Relaxed structures: InGaAl5P7

One point defect at a time was put into InGaAl5P7: Al vacancy (site 2 of 5); P vacancy (site 4 of 7); P vacancy (site 5 of 7). The perfect cell has 42 atoms. Its lattice was held, and the atoms relaxed.

InGaAl5P7 (R3m), relaxed in r2SCAN:
{"group": "R3m", "cell": {"a": 3.912, "c": 67.2}, "sites": [["Al", "3a", 0, 0, 0.1441], ["Al", "3a", 0, 0, 0.2844], ["Al", "3a", 0, 0, 0.4307], ["Al", "3a", 0, 0, 0.8577], ["Al", "3a", 0, 0, 0.9979], ["Ga", "3a", 0, 0, 0.571], ["In", "3a", 0, 0, 0.7139], ["P", "3a", 0, 0, 0.1088], ["P", "3a", 0, 0, 0.2492], ["P", "3a", 0, 0, 0.3957], ["P", "3a", 0, 0, 0.5358], ["P", "3a", 0, 0, 0.676], ["P", "3a", 0, 0, 0.8224], ["P", "3a", 0, 0, 0.9626]]}

A neutral Al vacancy (site 2 of 5) in InGaAl5P7 (R3m), 42-atom cell, spin-polarized, relaxed in r2SCAN:
41
Lattice="5.8678 -3.3878 0 -5.8678 -3.3878 0 0 2.2585 -22.4001" pbc="T T T"
Al -0.004 -4.515 -22.222
Al -1.956 -1.134 -22.222
Al 1.96 -1.127 -22.222
P 0.005 -4.52 -19.837
P -1.956 -1.124 -19.837
P 1.951 -1.132 -19.837
Al -1.956 -3.388 -19.078
Al 1.956 -3.388 -19.068
Al 0 0 -19.068
P -1.956 -3.388 -16.698
P 1.956 -3.388 -16.691
P 0 0 -16.691
Ga -3.911 -2.259 -15.923
Ga -0.001 -2.259 -15.923
Ga 3.912 -2.258 -15.922
P -3.911 -2.259 -13.545
P 0 -2.259 -13.545
P 3.912 -2.258 -13.543
Al 0.001 -4.517 -12.783
Al -1.956 -1.13 -12.783
Al 1.955 -1.129 -12.783
P 0.004 -4.515 -10.397
P -1.956 -1.133 -10.397
P 1.952 -1.127 -10.397
Al -1.956 -3.396 -9.636
Al 1.964 -3.383 -9.635
Al -0.008 0.005 -9.635
P -1.956 -3.448 -7.251
P 2.008 -3.357 -7.251
P -0.052 0.03 -7.251
P 3.912 -2.259 -6.479
Al -3.912 -2.258 -6.392
Al 0 -2.258 -6.392
P -3.912 -2.259 -4.045
P 0 -2.259 -4.045
In -0.328 -4.707 -3.161
In 3.912 -4.139 -3.161
In 2.284 -1.319 -3.161
P -0.005 -4.52 -0.585
P -1.956 -1.123 -0.585
P 1.961 -1.132 -0.585

A neutral Al vacancy (site 2 of 5) in InGaAl5P7 (R3m), 42-atom cell, spin-polarized, relaxed in PBEsol:
41
Lattice="5.8568 -3.3814 0 -5.8568 -3.3814 0 0 2.2543 -22.3428" pbc="T T T"
Al -0.005 -4.505 -22.186
Al -1.952 -1.132 -22.186
Al 1.957 -1.124 -22.186
P 0.006 -4.511 -19.799
P -1.952 -1.121 -19.8
P 1.947 -1.129 -19.799
Al -1.952 -3.381 -19.042
Al 1.953 -3.381 -19.029
Al 0 0.001 -19.029
P -1.952 -3.382 -16.66
P 1.953 -3.381 -16.651
P -0.001 0 -16.651
Ga -3.903 -2.255 -15.889
Ga -0.001 -2.255 -15.889
Ga 3.905 -2.253 -15.885
P -3.904 -2.255 -13.513
P -0.001 -2.255 -13.513
P 3.905 -2.253 -13.505
Al 0.003 -4.507 -12.748
Al -1.952 -1.13 -12.748
Al 1.949 -1.126 -12.748
P 0.009 -4.504 -10.36
P -1.952 -1.137 -10.36
P 1.944 -1.123 -10.36
Al -1.952 -3.398 -9.6
Al 1.966 -3.374 -9.6
Al -0.014 0.007 -9.6
P -1.952 -3.477 -7.213
P 2.035 -3.334 -7.213
P -0.083 0.047 -7.213
Al -3.905 -2.255 -6.355
Al 0 -2.255 -6.355
P 3.905 -2.255 -6.372
P -3.906 -2.255 -4.013
P 0.001 -2.255 -4.013
In -0.346 -4.707 -3.174
In 3.905 -4.111 -3.174
In 2.298 -1.326 -3.174
P -0.006 -4.511 -0.608
P -1.952 -1.12 -0.608
P 1.958 -1.13 -0.608

A neutral P vacancy (site 4 of 7) in InGaAl5P7 (R3m), 42-atom cell, spin-polarized, relaxed in r2SCAN:
41
Lattice="5.8678 -3.3878 0 -5.8678 -3.3878 0 0 2.2585 -22.4001" pbc="T T T"
Al 0.003 -4.518 -22.259
Al -1.959 -1.131 -22.259
Al 1.956 -1.126 -22.252
P 0.001 -4.521 -19.868
P -1.957 -1.133 -19.868
P 1.956 -1.132 -19.857
Al -1.952 -3.389 -19.069
Al 1.956 -3.396 -19.069
Al -0.004 -0.001 -19.069
P -1.942 -3.385 -16.683
P 1.956 -3.412 -16.683
P -0.014 0.003 -16.683
Ga -3.912 -2.298 -15.883
Ga 0.028 -2.249 -15.889
Ga 3.884 -2.249 -15.889
P -3.912 -2.323 -13.494
P 0.042 -2.246 -13.503
P 3.87 -2.246 -13.503
Al -0.001 -4.528 -12.822
Al -1.955 -1.14 -12.822
Al 1.956 -1.152 -12.48
P -0.005 -4.51 -10.472
P -1.951 -1.122 -10.472
Al -2.027 -3.416 -9.8
Al 1.956 -3.287 -9.828
Al 0.071 -0.029 -9.8
P -1.983 -3.395 -7.412
P 1.956 -3.346 -7.43
P 0.027 -0.007 -7.412
Al -0.007 -2.257 -6.624
Al 3.919 -2.257 -6.624
Al -3.912 -2.235 -6.626
P -0.009 -2.259 -4.254
P 3.921 -2.259 -4.254
P -3.912 -2.243 -4.255
In 0 -4.513 -3.205
In -1.956 -1.125 -3.205
In 1.956 -1.125 -3.232
P 1.956 -1.129 -0.654
P 0.001 -4.516 -0.639
P -1.957 -1.128 -0.639

A neutral P vacancy (site 4 of 7) in InGaAl5P7 (R3m), 42-atom cell, spin-polarized, relaxed in PBEsol:
41
Lattice="5.8568 -3.3814 0 -5.8568 -3.3814 0 0 2.2543 -22.3428" pbc="T T T"
Al 0.004 -4.511 -22.207
Al -1.956 -1.129 -22.207
Al 1.952 -1.123 -22.197
P 0.001 -4.512 -19.818
P -1.953 -1.131 -19.818
P 1.952 -1.129 -19.802
Al -1.947 -3.382 -19.016
Al 1.952 -3.39 -19.016
Al -0.005 0 -19.016
P -1.935 -3.375 -16.631
P 1.952 -3.406 -16.63
P -0.017 0.006 -16.631
Ga -3.905 -2.295 -15.835
Ga 0.031 -2.24 -15.839
Ga 3.873 -2.24 -15.839
P -3.905 -2.323 -13.45
P 0.05 -2.233 -13.456
P 3.854 -2.233 -13.456
Al -0.001 -4.516 -12.785
Al -1.951 -1.134 -12.785
Al 1.952 -1.141 -12.409
P -0.003 -4.503 -10.437
P -1.949 -1.121 -10.437
Al -2.053 -3.431 -9.796
Al 1.952 -3.252 -9.812
Al 0.101 -0.049 -9.796
P -1.983 -3.393 -7.408
P 1.952 -3.339 -7.418
P 0.031 -0.012 -7.408
Al -0.01 -2.256 -6.616
Al 3.915 -2.256 -6.616
Al -3.905 -2.232 -6.617
P -0.012 -2.258 -4.246
P 3.916 -2.258 -4.246
P -3.905 -2.238 -4.247
In 0.001 -4.505 -3.197
In -1.953 -1.124 -3.197
In 1.952 -1.125 -3.233
P 1.952 -1.128 -0.665
P 0.001 -4.507 -0.643
P -1.954 -1.126 -0.643

A neutral P vacancy (site 5 of 7) in InGaAl5P7 (R3m), 42-atom cell, spin-polarized, relaxed in r2SCAN:
41
Lattice="5.8678 -3.3878 0 -5.8678 -3.3878 0 0 2.2585 -22.4001" pbc="T T T"
Al -1.956 -1.216 -22.216
Al 1.963 -1.197 -22.227
Al -0.007 2.191 -22.227
P -0.002 -4.629 -19.843
P -1.956 -1.288 -19.826
P 1.958 -1.241 -19.843
Al 1.972 -3.506 -19.079
Al -0.016 -0.118 -19.079
Al -1.956 -3.558 -18.974
P 1.974 -3.553 -16.717
P -0.018 -0.166 -16.717
P -1.956 -3.657 -16.553
Ga -3.933 -2.423 -15.981
Ga 0.021 -2.423 -15.981
Ga 3.912 -2.611 -15.607
P -3.974 -2.131 -13.63
P 0.062 -2.131 -13.63
Al -1.956 -0.823 -13.182
Al -0.048 -4.341 -12.811
Al 2.004 -0.953 -12.811
P -1.956 -0.934 -10.693
P -0.009 -4.38 -10.467
P 1.965 -0.992 -10.467
Al -1.956 -3.189 -9.77
Al 1.99 -3.265 -9.742
Al -0.034 0.122 -9.742
P -1.956 -3.276 -7.377
P 1.963 -3.304 -7.359
P -0.007 0.084 -7.359
Al -3.913 -2.177 -6.57
Al 0.001 -2.177 -6.57
Al 3.912 -2.164 -6.579
P -3.914 -2.237 -4.208
P 0.002 -2.237 -4.208
P 3.912 -2.231 -4.213
In -0.001 -4.5 -3.169
In -1.956 -1.112 -3.175
In 1.957 -1.112 -3.169
P 0.004 -4.58 -0.61
P -1.956 -1.203 -0.608
P 1.952 -1.192 -0.61

A neutral P vacancy (site 5 of 7) in InGaAl5P7 (R3m), 42-atom cell, spin-polarized, relaxed in PBEsol:
41
Lattice="5.8568 -3.3814 0 -5.8568 -3.3814 0 0 2.2543 -22.3428" pbc="T T T"
Al -1.952 -1.208 -22.157
Al 1.958 -1.187 -22.169
Al -0.006 2.194 -22.169
P 0 -4.61 -19.785
P -1.952 -1.282 -19.768
P 1.952 -1.228 -19.785
Al 1.971 -3.488 -19.022
Al -0.019 -0.107 -19.022
Al -1.952 -3.545 -18.914
P 1.973 -3.536 -16.658
P -0.021 -0.154 -16.658
P -1.952 -3.647 -16.497
Ga -3.923 -2.412 -15.926
Ga 0.018 -2.412 -15.926
Ga 3.905 -2.584 -15.556
P -3.967 -2.127 -13.584
P 0.063 -2.127 -13.584
Al -1.952 -0.804 -13.155
Al -0.091 -4.364 -12.804
Al 2.043 -0.982 -12.804
P -1.952 -0.939 -10.682
P -0.012 -4.38 -10.453
P 1.965 -0.998 -10.453
Al -1.952 -3.188 -9.755
Al 1.986 -3.268 -9.73
Al -0.034 0.114 -9.73
P -1.952 -3.275 -7.363
P 1.958 -3.306 -7.346
P -0.005 0.076 -7.346
Al -3.906 -2.179 -6.556
Al 0.002 -2.179 -6.556
Al 3.905 -2.166 -6.57
P -3.907 -2.236 -4.193
P 0.003 -2.236 -4.193
P 3.905 -2.23 -4.202
In -0.002 -4.494 -3.161
In -1.952 -1.112 -3.166
In 1.954 -1.113 -3.161
P 0.004 -4.565 -0.611
P -1.952 -1.195 -0.607
P 1.949 -1.184 -0.611
